Crystal record: Na4LiI5 (R-3m)

The starting structure is a calculated one from the Alexandria database (agm003653086).

Structure relaxed by r2SCAN in our DFT code. Also run on that structure: LDA (Quantum ESPRESSO). Relaxed separately: PBEsol (our DFT code) and the machine-learned potential MACE-MPA-0.

Computing times, on virtual CPUs of a shared AMD EPYC server
Method | k-points | One run
r2SCAN (our DFT code) | 6×6×6 | 56 s on 1 CPU
PBEsol (our DFT code) | 6×6×6 | 42 s on 1 CPU
LDA (Quantum ESPRESSO) | 6×6×6 | not given
r2SCAN+SOC (our DFT code) | 6×6×6 | 80 s on 2 CPUs
HSE06 (VASP) | 3×3×3 | not given
HISS+SOC (our DFT code) | 3×3×3 | 84 s on 6 CPUs
MACE-MPA-0 | n/a | under 1 s on 1 CPU
One run is the wall time to compute the 10-atom cell from scratch, at fixed geometry with those k-points, plus any analysis of its bands, orbitals and charges, which differs between methods.

Spin-orbit coupling is left out of the properties listed below, though the crystal holds I. The formation energy's elemental references include the I2 molecule.

Property | Method and value
Band gap (eV) | r2SCAN gives 4.52, PBEsol gives 3.67, LDA gives 3.42
Formation energy (eV/atom) | r2SCAN gives −1.574, PBEsol gives −1.407, MACE-MPA-0 gives −1.380
Volume per atom (Å³) | r2SCAN gives 32.42, PBEsol gives 31.36, MACE-MPA-0 gives 33.39
Mean static permittivity | r2SCAN gives 9.9, PBEsol gives 9.0
Bulk modulus (GPa) | PBEsol gives 18, MACE-MPA-0 gives 16
Harmonic-mean electron mass (m_e) | r2SCAN gives 0.288, PBEsol gives 0.263
Harmonic-mean hole mass (m_e) | r2SCAN gives 0.88, PBEsol gives 0.82
Long-wavelength refractive index | r2SCAN gives 1.81, PBEsol gives 1.90

In r2SCAN the gap is direct; the valence edge is mainly I p; the conduction edge is mainly Na s and I s. Local-orbital PBEsol in the program CP2K has no result, as its relaxation didn't settle in 14 steps.

At 0 K, r2SCAN finds no imaginary vibration at the zone centre.

Trigonal, R-3m (No. 166, hexagonal axes), with a = 4.501 Å, c = 55.444 Å
Li 3a (0, 0, 0)
Na 6c (0, 0, 0.2007), 6c (0, 0, 0.3978)
I 3b (0, 0, 1/2), 6c (0, 0, 0.0985), 6c (0, 0, 0.3031)

Na has 6 I at 3.21 to 3.22 Å; Li has 6 I at 3.09 Å.